Computed properties of SbWAs3 (R-3c)

This crystal was built from LaWN3 (R3c) by replacing N by As, then replacing La by Sb.

VASP relaxed the cell in PBEsol, with PBE PAW potentials (As, Sb, W_sv), a 450 eV cutoff, Gaussian smearing of 0.1 eV. A copy was also relaxed with the machine-learned potential PET-MAD-S 1.6.

Computing times, on virtual CPUs of a shared server
Method | k-points | One run
PBEsol (VASP) | 5×5×5 | 83 s on 1 CPU
TPSS (VASP) | 5×5×5 | 2.6 min on 1 CPU
PET-MAD-S 1.6 | n/a | under 1 s on 1 CPU
One run is the wall time to compute the 10-atom cell from scratch, at fixed geometry with those k-points, plus any analysis of its bands, orbitals and charges, which differs between methods.

A machine-learned potential finds that this structure, once disturbed, distorts and gains at least 68 meV per atom. The density of states is a broadened average over interpolated bands, and can be 20% or more from the value at the Fermi level itself.

The crystal is trigonal (R-3c). Its primitive cell in JSON:
{"lattice_angstrom": [[3.5586, 2.0545, 4.7264], [-3.5586, 2.0545, 4.7264], [0.0, -4.1091, 4.7264]], "species": ["As", "As", "As", "As", "As", "As", "Sb", "Sb", "W", "W"], "fractional": [[0.9329, 0.1598, 0.5463], [0.6598, 0.4329, 0.0463], [0.0463, 0.6598, 0.4329], [0.4329, 0.0463, 0.6598], [0.5463, 0.9329, 0.1598], [0.1598, 0.5463, 0.9329], [0.5463, 0.5463, 0.5463], [0.0463, 0.0463, 0.0463], [0.7963, 0.7963, 0.7963], [0.2963, 0.2963, 0.2963]]}

Formation energy (eV/atom): PBEsol gives 0.251, PET-MAD-S 1.6 gives 0.328
Volume per atom (Å³): PBEsol gives 20.73, PET-MAD-S 1.6 gives 21.50
Bulk modulus (GPa): PET-MAD-S 1.6 gives 91
Density of states at E_F (states/eV per atom): PBEsol gives 0.48

It has no band gap in PBEsol, and the states at the Fermi level are mainly W d and As p.

At 0 K, PET-MAD-S 1.6 finds it unstable, with imaginary vibration at the zone centre (down to 81i cm⁻¹). In PBEsol it is unstable against its elements.